Magnetic moments of CoSO4F (C2/c)

The starting structure is that of FeSO4F (C2/c), with Fe replaced by Co.

VASP relaxed the atoms and the lattice in PBE+U, with PBE PAW potentials (O, F, S, Co), a 520 eV cutoff, Gaussian smearing of 0.05 eV, U = 3.32 eV on Co d and 4×4×3 k-points along the computed cell's own vectors. r2SCAN was run once at that geometry, with no U, from the same starting spins. The spins are collinear and spin–orbit coupling is left out, so no moment has an orbital part. An atom's moment is the part within a sphere round it, so the atoms' moments needn't add up to the cell's. In a test, such moments on V to Ni lay typically 0.2 to 0.4 μB from measured ordered moments. In a test, a search of spin orders like the one below ended with antiparallel spins for three in four known antiferromagnets, and with parallel ones for seven in eight ferromagnets.

Computing times, on virtual CPUs of a shared Intel Xeon server
Method | k-points | Work | Runs | Total CPU time
PBE+U (VASP) | 4×4×3 | 1 cell of 28 atoms, relaxed | 35 | 46 h
r2SCAN (VASP) | 4×4×3 | 1 cell of 28 atoms, fixed geometry | 1 | 3.9 h
A total includes any relaxation, mostly from another method's geometry, and further runs for band edges, spin states, other properties or references, whose cells and meshes can differ.

The PBE+U formation energy is against the pure elements, each relaxed by the same method but with no U on Co. It includes the fitted corrections of Wang et al. (2021) that the Materials Project uses: −0.687 eV for each O, −0.462 eV for each F and −1.638 eV for each Co. In a test on known compounds, such values lay typically 0.05 eV per atom from measured enthalpies, and over 0.18 in one case of ten. It doesn't show whether the crystal is stable against other compounds.

Property | Method and value
Net spin moment of the 28-atom cell | PBE+U gives 0.00 μB, r2SCAN gives 0.00 μB
Formation energy | PBE+U gives −1.758 eV/atom
Volume | PBE+U gives 12.45 Å³ per atom

In PBE+U the state given has antiparallel spins that cancel, and a gap at the computed k-points. Its spins started with sizes of 4 μB on Co. The cell was doubled to hold this order. The crystal was first relaxed from a start with parallel spins, and two other patterns of signs were then tried at that geometry. The lower lay 70 meV per atom of Co below the first state, so it was relaxed in its turn and is the one given. The first had parallel spins, with a net moment of 16.00 μB for this cell. An order that wasn't tried may lie lower. The same was done from low starting moments on Co, which ended 94 meV per atom higher, with no moment on Co. The relaxation kept the symmetry of the atoms and their starting spins. Any distortions of under 0.02 Å were then averaged out.

The crystal is monoclinic (C2/c). Its 28-atom cell in JSON:
{"lattice_angstrom": [[6.8586, 0.0, -0.0881], [3.3889, 0.0, 6.427], [0.0, -7.8574, 0.0]], "species": ["O", "O", "O", "O", "O", "O", "O", "O", "O", "O", "O", "O", "O", "O", "O", "O", "F", "F", "F", "F", "S", "S", "S", "S", "Co", "Co", "Co", "Co"], "fractional": [[0.1654, 0.6328, 0.0249], [0.8346, 0.3672, 0.9751], [0.3346, 0.8672, 0.0249], [0.6654, 0.1328, 0.9751], [0.5713, 0.8953, 0.3063], [0.4287, 0.1047, 0.6937], [0.9287, 0.6047, 0.3063], [0.0713, 0.3953, 0.6937], [0.6654, 0.6328, 0.5249], [0.3346, 0.3672, 0.4751], [0.8346, 0.8672, 0.5249], [0.1654, 0.1328, 0.4751], [0.0713, 0.8953, 0.8063], [0.9287, 0.1047, 0.1937], [0.4287, 0.6047, 0.8063], [0.5713, 0.3953, 0.1937], [0.75, 0.75, 0.8321], [0.25, 0.25, 0.1679], [0.25, 0.75, 0.3321], [0.75, 0.25, 0.6679], [0.75, 0.75, 0.4163], [0.25, 0.25, 0.5837], [0.25, 0.75, 0.9163], [0.75, 0.25, 0.0837], [0.75, 0.5, 0.75], [0.25, 0.0, 0.25], [0.25, 0.5, 0.25], [0.75, 0.0, 0.75]]}

Spin moments in μB, in the same order of atoms:
PBE+U: −0.09 0.09 0.09 −0.09 0.07 −0.07 −0.07 0.07 0.09 −0.09 −0.09 0.09 −0.07 0.07 0.07 −0.07 0.00 0.00 0.00 0.00 0.00 0.00 0.00 0.00 3.14 3.14 −3.14 −3.14
r2SCAN: −0.10 0.10 0.10 −0.10 0.07 −0.07 −0.07 0.07 0.10 −0.10 −0.10 0.10 −0.07 0.07 0.07 −0.07 0.00 0.00 0.00 0.00 0.00 0.00 0.00 0.00 3.11 3.11 −3.11 −3.11